Tetragonal CoPtNi3Al5 from first principles

This crystal was derived from CoPtNi3Al5 (P4mm; itself made from NiAl by substitution) by rearranging the Co and Ni atoms into a pattern of space group I4mm.

VASP relaxed the cell in r2SCAN, with PBE PAW potentials (Al, Co, Ni, Pt), a 450 eV cutoff, Gaussian smearing of 0.1 eV. A copy was also relaxed with the machine-learned potential MACE-MPA-0.

Computing times, on virtual CPUs of a shared Intel Xeon server
Method | k-points | One run
r2SCAN (VASP) | 8×8×8 | 3.8 min on 16 CPUs
MACE-MPA-0 | n/a | under 1 s on 1 CPU
One run is the wall time to compute the 20-atom cell from scratch, at fixed geometry with those k-points, plus any analysis of its bands, orbitals and charges, which differs between methods.

The properties listed below are for a state with no moment on Co or Ni. The density of states is a broadened average over interpolated bands, and can be 20% or more from the value at the Fermi level itself.

data_CoPtNi3Al5
_symmetry_space_group_name_H-M 'I4mm'
_symmetry_Int_Tables_number 107
_cell_length_a 4.028
_cell_length_b 4.028
_cell_length_c 30.055
_cell_angle_alpha 90
_cell_angle_beta 90
_cell_angle_gamma 90
loop_
_atom_site_label
_atom_site_fract_x
_atom_site_fract_y
_atom_site_fract_z
Al1 0 0.5 0.0509
Al2 0 0.5 0.1458
Al3 0 0.5 0.2425
Al4 0 0.5 0.3596
Al5 0 0.5 0.455
Co1 0 0 0.0978
Ni1 0 0 0.5984
Ni2 0 0 0.0042
Ni3 0 0 0.5021
Ni4 0 0 0.1923
Ni5 0 0 0.6948
Co2 0 0 0.4064
Ni6 0 0 0.9086
Pt1 0 0 0.3069
Pt2 0 0 0.7958

Method | Formation energy (eV/atom) | Volume per atom (Å³) | Bulk modulus (GPa) | Density of states within 0.4 eV of E_F (states/eV per atom)
r2SCAN | −0.711 | 12.19 | n/a | 0.48
MACE-MPA-0 | −0.699 | 12.44 | 177 | n/a

It has no band gap in r2SCAN, and the states at the Fermi level are mainly Ni d and Co d. The force field EAM has no result, as it relaxes the crystal to another structure.

At 0 K, MACE-MPA-0 finds no imaginary vibration in a supercell of 80 atoms. In r2SCAN another ordering, of space group P4mm, lies 20 meV/atom lower.